Relaxed structures: RbIn4I5

Biaxial strain was applied to RbIn4I5 in the (001) plane. Positive strain is tensile. The atoms and the rest of the lattice relaxed, so that the only stress is the imposed one.

RbIn4I5 (I4/m), relaxed in LDA (VASP):
{"group": "I4/m", "cell": {"a": 10.72, "c": 6.784}, "sites": [["I", "2b", 0, 0, 0.5], ["I", "8h", 0.0999, 0.6888, 0], ["In", "8h", 0.1056, 0.7016, 0.5], ["Rb", "2a", 0, 0, 0]]}

RbIn4I5 (I4/m), relaxed in r2SCAN+rVV10 (our DFT code):
{"group": "I4/m", "cell": {"a": 11.024, "c": 6.977}, "sites": [["I", "2b", 0, 0, 0.5], ["I", "8h", 0.0993, 0.6895, 0], ["In", "8h", 0.104, 0.7007, 0.5], ["Rb", "2a", 0, 0, 0]]}

RbIn4I5 (I4/m), relaxed in PBE0+SOC (our DFT code):
{"group": "I4/m", "cell": {"a": 11.253, "c": 7.116}, "sites": [["I", "2b", 0, 0, 0.5], ["I", "8h", 0.1004, 0.69, 0], ["In", "8h", 0.102, 0.6994, 0.5], ["Rb", "2a", 0, 0, 0]]}

RbIn4I5 (I4/m), +0.75% biaxial strain in the (001) plane, relaxed in HSE06 (our DFT code):
{"group": "I4/m", "cell": {"a": 11.344, "c": 7.112}, "sites": [["I", "2b", 0, 0, 0.5], ["I", "8h", 0.1, 0.6895, 0], ["In", "8h", 0.1012, 0.699, 0.5], ["Rb", "2a", 0, 0, 0]]}

RbIn4I5 (I4/m), +0.75% biaxial strain in the (001) plane, relaxed in PBEsol (our DFT code):
{"group": "I4/m", "cell": {"a": 11.003, "c": 6.9}, "sites": [["I", "2b", 0, 0, 0.5], ["I", "8h", 0.1005, 0.6877, 0], ["In", "8h", 0.1046, 0.7006, 0.5], ["Rb", "2a", 0, 0, 0]]}

RbIn4I5 (I4/m), +0.75% biaxial strain in the (001) plane, relaxed in r2SCAN (our DFT code):
{"group": "I4/m", "cell": {"a": 11.259, "c": 7.06}, "sites": [["I", "2b", 0, 0, 0.5], ["I", "8h", 0.0997, 0.6891, 0], ["In", "8h", 0.1018, 0.6994, 0.5], ["Rb", "2a", 0, 0, 0]]}

RbIn4I5 (I4/m), +0.75% biaxial strain in the (001) plane, relaxed in LDA (VASP):
{"group": "I4/m", "cell": {"a": 10.801, "c": 6.777}, "sites": [["I", "2b", 0, 0, 0.5], ["I", "8h", 0.1, 0.6885, 0], ["In", "8h", 0.1054, 0.7014, 0.5], ["Rb", "2a", 0, 0, 0]]}

RbIn4I5 (I4/m), +0.75% biaxial strain in the (001) plane, relaxed in r2SCAN+rVV10 (our DFT code):
{"group": "I4/m", "cell": {"a": 11.107, "c": 6.969}, "sites": [["I", "2b", 0, 0, 0.5], ["I", "8h", 0.0993, 0.6893, 0], ["In", "8h", 0.1035, 0.7004, 0.5], ["Rb", "2a", 0, 0, 0]]}

RbIn4I5 (I4/m), +0.75% biaxial strain in the (001) plane, relaxed in PBE0+SOC (our DFT code):
{"group": "I4/m", "cell": {"a": 11.337, "c": 7.103}, "sites": [["I", "2b", 0, 0, 0.5], ["I", "8h", 0.1001, 0.6895, 0], ["In", "8h", 0.1012, 0.699, 0.5], ["Rb", "2a", 0, 0, 0]]}

RbIn4I5 (I4/m), +1.5% biaxial strain in the (001) plane, relaxed in HSE06 (our DFT code):
{"group": "I4/m", "cell": {"a": 11.429, "c": 7.1}, "sites": [["I", "2b", 0, 0, 0.5], ["I", "8h", 0.0995, 0.6887, 0], ["In", "8h", 0.1001, 0.6985, 0.5], ["Rb", "2a", 0, 0, 0]]}

RbIn4I5 (I4/m), +1.5% biaxial strain in the (001) plane, relaxed in PBEsol (our DFT code):
{"group": "I4/m", "cell": {"a": 11.085, "c": 6.892}, "sites": [["I", "2b", 0, 0, 0.5], ["I", "8h", 0.1006, 0.6873, 0], ["In", "8h", 0.104, 0.7003, 0.5], ["Rb", "2a", 0, 0, 0]]}

RbIn4I5 (I4/m), +1.5% biaxial strain in the (001) plane, relaxed in r2SCAN (our DFT code):
{"group": "I4/m", "cell": {"a": 11.342, "c": 7.049}, "sites": [["I", "2b", 0, 0, 0.5], ["I", "8h", 0.0988, 0.6883, 0], ["In", "8h", 0.1005, 0.6988, 0.5], ["Rb", "2a", 0, 0, 0]]}

RbIn4I5 (I4/m), +1.5% biaxial strain in the (001) plane, relaxed in LDA (VASP):
{"group": "I4/m", "cell": {"a": 10.881, "c": 6.77}, "sites": [["I", "2b", 0, 0, 0.5], ["I", "8h", 0.1002, 0.6883, 0], ["In", "8h", 0.1049, 0.701, 0.5], ["Rb", "2a", 0, 0, 0]]}

RbIn4I5 (I4/m), +1.5% biaxial strain in the (001) plane, relaxed in r2SCAN+rVV10 (our DFT code):
{"group": "I4/m", "cell": {"a": 11.19, "c": 6.961}, "sites": [["I", "2b", 0, 0, 0.5], ["I", "8h", 0.0991, 0.689, 0], ["In", "8h", 0.1029, 0.7001, 0.5], ["Rb", "2a", 0, 0, 0]]}

RbIn4I5 (I4/m), +1.5% biaxial strain in the (001) plane, relaxed in PBE0+SOC (our DFT code):
{"group": "I4/m", "cell": {"a": 11.421, "c": 7.09}, "sites": [["I", "2b", 0, 0, 0.5], ["I", "8h", 0.0996, 0.6888, 0], ["In", "8h", 0.1001, 0.6985, 0.5], ["Rb", "2a", 0, 0, 0]]}

RbIn4I5 (I4/m), +2.25% biaxial strain in the (001) plane, relaxed in HSE06 (our DFT code):
{"group": "I4/m", "cell": {"a": 11.513, "c": 7.087}, "sites": [["I", "2b", 0, 0, 0.5], ["I", "8h", 0.0984, 0.6878, 0], ["In", "8h", 0.0984, 0.6978, 0.5], ["Rb", "2a", 0, 0, 0]]}

RbIn4I5 (I4/m), +2.25% biaxial strain in the (001) plane, relaxed in PBEsol (our DFT code):
{"group": "I4/m", "cell": {"a": 11.167, "c": 6.883}, "sites": [["I", "2b", 0, 0, 0.5], ["I", "8h", 0.1006, 0.6868, 0], ["In", "8h", 0.1034, 0.6999, 0.5], ["Rb", "2a", 0, 0, 0]]}

RbIn4I5 (I4/m), +2.25% biaxial strain in the (001) plane, relaxed in r2SCAN (our DFT code):
{"group": "I4/m", "cell": {"a": 11.426, "c": 7.038}, "sites": [["I", "2b", 0, 0, 0.5], ["I", "8h", 0.0978, 0.6874, 0], ["In", "8h", 0.0989, 0.6982, 0.5], ["Rb", "2a", 0, 0, 0]]}

RbIn4I5 (I4/m), +2.25% biaxial strain in the (001) plane, relaxed in LDA (VASP):
{"group": "I4/m", "cell": {"a": 10.962, "c": 6.764}, "sites": [["I", "2b", 0, 0, 0.5], ["I", "8h", 0.1003, 0.688, 0], ["In", "8h", 0.1045, 0.7007, 0.5], ["Rb", "2a", 0, 0, 0]]}

RbIn4I5 (I4/m), +2.25% biaxial strain in the (001) plane, relaxed in r2SCAN+rVV10 (our DFT code):
{"group": "I4/m", "cell": {"a": 11.272, "c": 6.952}, "sites": [["I", "2b", 0, 0, 0.5], ["I", "8h", 0.0988, 0.6885, 0], ["In", "8h", 0.1021, 0.6997, 0.5], ["Rb", "2a", 0, 0, 0]]}

RbIn4I5 (I4/m), +2.25% biaxial strain in the (001) plane, relaxed in PBE0+SOC (our DFT code):
{"group": "I4/m", "cell": {"a": 11.506, "c": 7.078}, "sites": [["I", "2b", 0, 0, 0.5], ["I", "8h", 0.0986, 0.6879, 0], ["In", "8h", 0.0984, 0.6978, 0.5], ["Rb", "2a", 0, 0, 0]]}

RbIn4I5 (I4/m), +2.25% biaxial strain in the (001) plane, other dimensions held, relaxed in HSE06 (our DFT code):
{"group": "I4/m", "cell": {"a": 11.513, "c": 7.124}, "sites": [["I", "2b", 0, 0, 0.5], ["I", "8h", 0.0983, 0.6877, 0], ["In", "8h", 0.0981, 0.6976, 0.5], ["Rb", "2a", 0, 0, 0]]}

RbIn4I5 (I4/m), +2.25% biaxial strain in the (001) plane, other dimensions held, relaxed in PBEsol (our DFT code):
{"group": "I4/m", "cell": {"a": 11.167, "c": 6.909}, "sites": [["I", "2b", 0, 0, 0.5], ["I", "8h", 0.1007, 0.6869, 0], ["In", "8h", 0.1032, 0.6997, 0.5], ["Rb", "2a", 0, 0, 0]]}

RbIn4I5 (I4/m), +2.25% biaxial strain in the (001) plane, other dimensions held, relaxed in r2SCAN (our DFT code):
{"group": "I4/m", "cell": {"a": 11.426, "c": 7.073}, "sites": [["I", "2b", 0, 0, 0.5], ["I", "8h", 0.0977, 0.6872, 0], ["In", "8h", 0.0985, 0.698, 0.5], ["Rb", "2a", 0, 0, 0]]}

RbIn4I5 (I4/m), +2.25% biaxial strain in the (001) plane, other dimensions held, relaxed in LDA (VASP):
{"group": "I4/m", "cell": {"a": 10.962, "c": 6.782}, "sites": [["I", "2b", 0, 0, 0.5], ["I", "8h", 0.1004, 0.688, 0], ["In", "8h", 0.1045, 0.7006, 0.5], ["Rb", "2a", 0, 0, 0]]}

RbIn4I5 (I4/m), +2.25% biaxial strain in the (001) plane, other dimensions held, relaxed in r2SCAN+rVV10 (our DFT code):
{"group": "I4/m", "cell": {"a": 11.272, "c": 6.977}, "sites": [["I", "2b", 0, 0, 0.5], ["I", "8h", 0.0989, 0.6886, 0], ["In", "8h", 0.102, 0.6996, 0.5], ["Rb", "2a", 0, 0, 0]]}

RbIn4I5 (I4/m), +2.25% biaxial strain in the (001) plane, other dimensions held, relaxed in PBE0+SOC (our DFT code):
{"group": "I4/m", "cell": {"a": 11.506, "c": 7.116}, "sites": [["I", "2b", 0, 0, 0.5], ["I", "8h", 0.0985, 0.6878, 0], ["In", "8h", 0.0981, 0.6976, 0.5], ["Rb", "2a", 0, 0, 0]]}
